Cd5HgZn2Se8 (P3m1)

The starting structure is that of CdSe (P6_3mc), with 1/4 of the Cd replaced by Zn and 1/8 of the Cd replaced by Hg in one ordered arrangement.

PBE: plane-wave DFT (VASP), gave the structure
HSE06@PBE: hybrid DFT (GPAW), at the PBE geometry
SevenNet-l3i5+D3(BJ): machine-learned potential, relaxed for itself

Computing times, on virtual CPUs of a shared server
Method | k-points | One run
PBE (VASP) | 7×7×1 | not given
mBJ (VASP) | 7×7×1 | not given
HSE06@PBE (GPAW) | 4×4×1 | 3 min on 6 CPUs
SevenNet-l3i5+D3(BJ) | n/a | under 1 s on 1 CPU
One run is the wall time to compute the 16-atom cell from scratch, at fixed geometry with those k-points, plus any analysis of its bands, orbitals and charges, which differs between methods.

Spin-orbit coupling is left out of the properties listed below, though the crystal holds Hg.

Property | Method and value
Band gap (eV) | PBE gives 0.16, HSE06@PBE gives 0.92
Formation energy (eV/atom) | PBE gives −0.568, SevenNet-l3i5+D3(BJ) gives −0.510
Volume per atom (Å³) | PBE gives 28.39, SevenNet-l3i5+D3(BJ) gives 27.35
Bulk modulus (GPa) | SevenNet-l3i5+D3(BJ) gives 51

The PBE gap is so narrow that the bands may be crossed or inverted. mBJ in the program VASP disagrees on the band gap, giving 1.28 eV.

At 0 K, SevenNet-l3i5+D3(BJ) finds no imaginary vibration in a supercell of 64 atoms.

The crystal is trigonal, P3m1 (No. 156), with a = 4.302 Å, c = 28.334 Å. Its sites are Zn 1b (1/3, 2/3, 0.1186), 1a (0, 0, 0.0054); Se 1b (1/3, 2/3, 0.2064), 1a (0, 0, 0.0934), 1b (1/3, 2/3, 0.4656), 1a (0, 0, 0.3348), 1b (1/3, 2/3, 0.7226), 1a (0, 0, 0.5940), 1b (1/3, 2/3, 0.9800), 1a (0, 0, 0.8510); Cd 1a (0, 0, 0.2402), 1a (0, 0, 0.4994), 1b (1/3, 2/3, 0.6280), 1a (0, 0, 0.7565), 1b (1/3, 2/3, 0.8851); Hg 1b (1/3, 2/3, 0.3706). Zn has 4 Se at 2.49 to 2.59 Å; Cd has 4 Se at 2.66 to 2.69 Å; Hg has 4 Se at 2.68 to 2.69 Å.